Relaxed structures: PtAu11Zn4

A second Pt atom was put on Au sites at different distances from the first, in Pt-doped Au3Zn. All runs used one cell of 16 atoms, in which the atoms and the lattice relaxed.

PtAu11Zn4 (R3m), relaxed in r2SCAN:
{"group": "R3m", "cell": {"a": 5.856, "c": 26.827}, "sites": [["Au", "3a", 0, 0, 0.2419], ["Au", "3a", 0, 0, 0.9997], ["Au", "9b", 0.0004, 0.5002, 0.2438], ["Au", "9b", 0.1669, 0.3337, 0.0895], ["Au", "9b", 0.1673, 0.3347, 0.334], ["Pt", "3a", 0, 0, 0.7591], ["Zn", "3a", 0, 0, 0.5], ["Zn", "9b", 0.0057, 0.5029, 0.4992]]}

PtAu11Zn4 (R3m), relaxed in PBEsol:
{"group": "R3m", "cell": {"a": 5.783, "c": 26.776}, "sites": [["Au", "3a", 0, 0, 0.0002], ["Au", "3a", 0, 0, 0.7569], ["Au", "9b", 0.0003, 0.5001, 0.2445], ["Au", "9b", 0.0013, 0.5007, 0.9994], ["Au", "9b", 0.1668, 0.3336, 0.089], ["Pt", "3a", 0, 0, 0.242], ["Zn", "3a", 0, 0, 0.5001], ["Zn", "9b", 0.1692, 0.3383, 0.8341]]}

PtAu5Zn2 (Pm), close pair, relaxed in r2SCAN:
{"group": "Pm", "cell": {"a": 4.958, "b": 2.921, "c": 9.224, "beta": 100.64}, "sites": [["Au", "1a", 0.7566, 0, 0.2736], ["Au", "1a", 0.9986, 0, 0.9994], ["Au", "1b", 0.2562, 0.5, 0.2687], ["Au", "1b", 0.4946, 0.5, 0.9947], ["Au", "1b", 0.7466, 0.5, 0.7325], ["Pt", "1a", 0.2438, 0, 0.7224], ["Zn", "1a", 0.496, 0, 0.5034], ["Zn", "1b", 0.0077, 0.5, 0.5053]]}

PtAu5Zn2 (Pm), close pair, relaxed in PBEsol:
{"group": "Pm", "cell": {"a": 4.923, "b": 2.887, "c": 9.159, "beta": 100.61}, "sites": [["Au", "1a", 0.7554, 0, 0.2704], ["Au", "1a", 0.9995, 0, 0.9991], ["Au", "1b", 0.2553, 0.5, 0.267], ["Au", "1b", 0.4958, 0.5, 0.9952], ["Au", "1b", 0.7467, 0.5, 0.7342], ["Pt", "1a", 0.2444, 0, 0.726], ["Zn", "1a", 0.496, 0, 0.5032], ["Zn", "1b", 0.0068, 0.5, 0.505]]}

PtAu5Zn2 (R3m), middle pair, relaxed in r2SCAN:
{"group": "R3m", "cell": {"a": 5.808, "c": 26.916}, "sites": [["Au", "3a", 0, 0, 0.2413], ["Au", "9b", 0.0014, 0.5007, 0.7553], ["Au", "9b", 0.1672, 0.3344, 0.3339], ["Au", "9b", 0.1673, 0.3346, 0.578], ["Pt", "3a", 0, 0, 0.7596], ["Pt", "3a", 0, 0, 0.9997], ["Zn", "3a", 0, 0, 0.4999], ["Zn", "9b", 0.0055, 0.5027, 0.4992]]}

PtAu5Zn2 (R3m), middle pair, relaxed in PBEsol:
{"group": "R3m", "cell": {"a": 5.746, "c": 26.818}, "sites": [["Au", "3a", 0, 0, 0.7574], ["Au", "9b", 0.0011, 0.5005, 0.9994], ["Au", "9b", 0.0012, 0.5006, 0.7549], ["Au", "9b", 0.1673, 0.3346, 0.5785], ["Pt", "3a", 0, 0, 0.0002], ["Pt", "3a", 0, 0, 0.2415], ["Zn", "3a", 0, 0, 0.5002], ["Zn", "9b", 0.1691, 0.3382, 0.8341]]}

PtAu5Zn2 (R-3m), far pair, relaxed in r2SCAN:
{"group": "R-3m", "cell": {"a": 5.79, "c": 27.154}, "sites": [["Au", "3a", 0, 0, 0], ["Au", "9e", 0, 0.5, 0], ["Au", "18h", 0.001, 0.5005, 0.2441], ["Pt", "6c", 0, 0, 0.2386], ["Zn", "3b", 0, 0, 0.5], ["Zn", "9d", 0, 0.5, 0.5]]}

PtAu5Zn2 (R-3m), far pair, relaxed in PBEsol:
{"group": "R-3m", "cell": {"a": 5.733, "c": 26.977}, "sites": [["Au", "3a", 0, 0, 0], ["Au", "9e", 0, 0.5, 0], ["Au", "18h", 0.0007, 0.5004, 0.2446], ["Pt", "6c", 0, 0, 0.2403], ["Zn", "3b", 0, 0, 0.5], ["Zn", "9d", 0, 0.5, 0.5]]}
